Relaxed structures: BaClBr

One point defect at a time was put into BaClBr: Br vacancy; Br interstitial; Cu interstitial. The perfect cell has 24 atoms. Its lattice was held, and the atoms relaxed.

BaClBr (P4/nmm), relaxed in PBE (Quantum ESPRESSO):
{"group": "P4/nmm", "origin": 2, "cell": {"a": 4.931, "c": 8.219}, "sites": [["Ba", "2c", 0.25, 0.25, 0.2329], ["Br", "2c", 0.25, 0.25, 0.6352], ["Cl", "2a", 0.25, 0.75, 0]]}

A neutral Br vacancy in BaClBr (P4/nmm), 24-atom cell, spin-polarized, relaxed in PBE (Quantum ESPRESSO):
{"group": "I4mm", "cell": {"a": 9.863, "c": 16.438}, "sites": [["Ba", "2a", 0, 0, 0.1208], ["Ba", "2a", 0, 0, 0.6143], ["Ba", "4b", 0, 0.5, 0.1161], ["Ba", "8c", 0.2472, 0.2472, 0.8835], ["Br", "2a", 0, 0, 0.8165], ["Br", "4b", 0, 0.5, 0.3174], ["Br", "8c", 0.2485, 0.2485, 0.1829], ["Cl", "8d", 0, 0.2489, 0.0018], ["Cl", "8d", 0, 0.2491, 0.4978]]}

A neutral Br interstitial in BaClBr (P4/nmm), 24-atom cell, spin-polarized, relaxed in PBE (Quantum ESPRESSO):
25
Lattice="0 9.8628 0 -9.8628 0 0 4.9314 4.9314 8.219" pbc="T T T"
Cl -4.972 0.076 0.089
Cl 0.006 0.076 0.089
Cl -7.415 7.437 0.129
Cl -7.415 2.544 0.173
Ba -2.483 5.037 1.827
Ba -7.415 4.998 1.938
Ba -7.415 9.891 1.884
Ba -2.483 9.953 1.957
Br -4.626 2.732 2.978
Br -0.341 2.732 2.978
Br -4.714 7.34 2.969
Br -0.253 7.34 2.969
Br 2.448 11.522 4.732
Br 2.448 8.626 4.883
Br 2.448 5.086 5.194
Br -2.483 9.925 5.263
Br -2.483 5.039 5.364
Ba -4.81 12.502 6.343
Ba -0.157 12.502 6.343
Ba -4.817 7.391 6.354
Ba -0.15 7.391 6.354
Cl -4.944 9.946 8.09
Cl -0.023 9.946 8.09
Cl 2.448 12.478 8.132
Cl 2.448 7.414 8.159

A neutral Cu interstitial in BaClBr (P4/nmm), 24-atom cell, spin-polarized, relaxed in PBE (Quantum ESPRESSO):
{"group": "I-4m2", "cell": {"a": 9.863, "c": 16.438}, "sites": [["Ba", "8i", 0, 0.2468, 0.1151], ["Ba", "8i", 0, 0.2517, 0.6164], ["Br", "8i", 0, 0.2364, 0.3173], ["Br", "8i", 0, 0.2531, 0.8186], ["Cl", "2a", 0, 0, 0], ["Cl", "2b", 0, 0, 0.5], ["Cl", "4f", 0, 0.5, 0.0025], ["Cl", "8g", 0.2499, 0.2499, 0.5], ["Cu", "2c", 0, 0.5, 0.25]]}
